Computed properties of AuPd2Zn (I4/mmm)

This crystal was modelled from AuCu2Zn (I4/mmm) by replacing Cu by Pd.

Method
We optimised the atoms and lattice with plane-wave r2SCAN in our DFT code, keeping the symmetry. For comparison we relaxed it with PBEsol (our DFT code).

Computing times, on virtual CPUs of a shared AMD EPYC server
Method | k-points | One run
r2SCAN (our DFT code) | 13×13×13 | 65 s on 1 CPU
PBEsol (our DFT code) | 13×13×13 | 36 s on 1 CPU
TM (VASP) | 13×13×13 | not given
r2SCAN+rVV10+SOC (our DFT code) | 13×13×13 | 62 s on 2 CPUs
HSE06 (our DFT code) | 11×11×11 | 37 s on 8 CPUs
HSEsol (our DFT code) | 11×11×11 | 44 s on 8 CPUs
One run is the wall time to compute the 4-atom cell from scratch, at fixed geometry with those k-points, plus any analysis of its bands, orbitals and charges, which differs between methods.

The plasma energy is the unscreened one, from the bands' slopes on the Fermi surface, which was sampled on a fine grid of its own, and not on the k-mesh. It is not the plasmon's energy, which is shifted by transitions between bands. Among metals that have been measured, Drude fits to optical data mostly come within 10% of such values for simple and noble metals. They are up to about 40% lower for transition metals and their compounds, and lower still for strongly correlated ones. The mean over directions is a root mean square. Spin-orbit coupling can matter with Au: in tests on metals with 5d elements, it lowered the plasma energy by 5% typically and 17% at most. The product ρλ of resistivity and mean free path follows from the Fermi surface alone, which was sampled on a fine grid of its own, and not on the k-mesh. It assumes one mean free path λ for all electrons, and gives neither ρ nor λ by itself. The smaller it is, the less resistivity a thin film's or wire's surfaces add. As a guide to real films it is rough: among metals that have been measured, fits to resistivity against thickness match it for some, and are larger for most, at times tenfold. The mean over directions is a harmonic one, and can be far from the value in any one direction: here the values in the basal plane and along c differ by a factor of up to 1.6. Spin-orbit coupling can matter with Au: in tests on W and Pt, it raised ρλ by 10 to 25%.

Properties
Method | Formation energy (eV/atom) | Volume per atom (Å³) | Drude plasma energy (mean over directions), in eV | Resistivity times mean free path, ρλ (mean over directions), in 10⁻¹⁶ Ω m²
r2SCAN | −0.363 | 15.23 | 6.18 | 12.51
PBEsol | −0.341 | 14.89 | 6.08 | 11.81

It has no band gap in r2SCAN. It has none in HSE06 or HSEsol either.

Stability
At 0 K, PBEsol finds an imaginary vibration in a supercell of 500 atoms, which may only come from too few k-points, though PBEsol in the program VASP finds no imaginary vibration at the zone centre.

Structure
The crystal is tetragonal (I4/mmm). Its primitive cell in extended XYZ format, in Å:
4
Lattice="-2.0642 2.0642 3.5754 2.0642 -2.0642 3.5754 2.0642 2.0642 -3.5754" pbc="T T T"
Pd 0 2.064 1.788
Pd 2.064 0 1.788
Zn 0 0 3.575
Au 0 0 0